Computed properties of InSc2AlS6 (R3)

This crystal was derived from InGa3O6 (R3; itself made from Ga2O3 by substitution) by replacing Ga by Sc, then replacing 33.3% of the Sc by Al in an ordered pattern, then replacing O by S.

Method
We optimised the atoms and lattice with plane-wave PBEsol in VASP, keeping the symmetry. For comparison we relaxed it with the machine-learned potential MACE-MPA-0.

Computing times, on virtual CPUs of a shared server
Method | k-points | One run
PBEsol (VASP) | 5×5×5 | 3.4 min on 1 CPU
MACE-MPA-0 | n/a | under 1 s on 1 CPU
One run is the wall time to compute the 10-atom cell from scratch, at fixed geometry with those k-points, plus any analysis of its bands, orbitals and charges, which differs between methods.

The formation energy's elemental references include the S8 molecule. In PBEsol, the valence edge lies off the points of symmetry and was only roughly located, which at times puts the hole mass 10% or more off.

Properties
Property | PBEsol | MACE-MPA-0
Band gap (eV) | 1.32 | n/a
Formation energy (eV/atom) | −1.347 | −1.297
Volume per atom (Å³) | 20.01 | 20.59
Bulk modulus (GPa) | n/a | 80
Harmonic-mean electron mass (m_e) | 0.675 | n/a
Harmonic-mean hole mass (m_e) | 1.12 | n/a

In PBEsol the gap is indirect; the valence edge is mainly S p.

Stability
At 0 K, MACE-MPA-0 finds no imaginary vibration in a supercell of 80 atoms.

Structure
The crystal is trigonal (R3). Its primitive cell in POSCAR format:
InSc2AlS6
1.0
3.1773 1.8344 5.723
-3.1773 1.8344 5.723
0 -3.6689 5.723
S Al Sc In
6 1 2 1
Direct
0.9608 0.5591 0.2451
0.2451 0.9608 0.5591
0.5591 0.2451 0.9608
0.0755 0.456 0.7184
0.456 0.7184 0.0755
0.7184 0.0755 0.456
0.343 0.343 0.343
0.8496 0.8496 0.8496
0.6508 0.6508 0.6508
0.1419 0.1419 0.1419

Sc has 6 S at 2.52 to 2.61 Å; Al has 6 S at 2.41 to 2.43 Å; In has 6 S at 2.55 to 2.72 Å.